Crystal record: BiSb2S3 (P3m1)

BiSb2S3 was modelled from BiSb2Te3 (P3m1; itself made from SbTe by substitution) by replacing Te by S.

Method
We optimised the atoms and lattice with plane-wave PBE+D3(BJ) in VASP, keeping the symmetry. We then ran the hybrid HSE06 (VASP) on the result.

Computing times, on virtual CPUs of a shared server
Method | k-points | One run
PBE+D3(BJ) (VASP) | 7×7×1 | 5.6 min on 1 CPU
r2SCAN+rVV10 (VASP) | 7×7×1 | 21 min on 6 CPUs
HSE06 (VASP) | 4×4×1 | 4.5 min on 8 CPUs
One run is the wall time to compute the 12-atom cell from scratch, at fixed geometry with those k-points, plus any analysis of its bands, orbitals and charges, which differs between methods.

Spin-orbit coupling is left out of the properties listed below, though the crystal holds Bi. The formation energy's elemental references include the S8 molecule.

Structure
The crystal is trigonal (P3m1). Its primitive cell in extended XYZ format, in Å:
12
Lattice="2.0104 -3.4821 0 2.0104 3.4821 0 0 0 21.6659" pbc="T T T"
Sb 0 0 18.933
Sb 2.01 1.161 15.507
Sb 2.01 -1.161 11.799
Sb 2.01 1.161 10.132
S 2.01 -1.161 1.133
S 2.01 1.161 20.277
S 2.01 -1.161 17.189
S 2.01 1.161 4.425
S 0 0 7.706
S 0 0 14.102
Bi 0 0 2.562
Bi 2.01 -1.161 6.231

Bi has 6 S at 2.73 to 2.98 Å.

Properties
Band gap (eV): PBE+D3(BJ) gives 0.00, HSE06 gives 0.16
Formation energy (eV/atom): PBE+D3(BJ) gives −0.324
Volume per atom (Å³): PBE+D3(BJ) gives 25.28

It has no band gap in PBE+D3(BJ).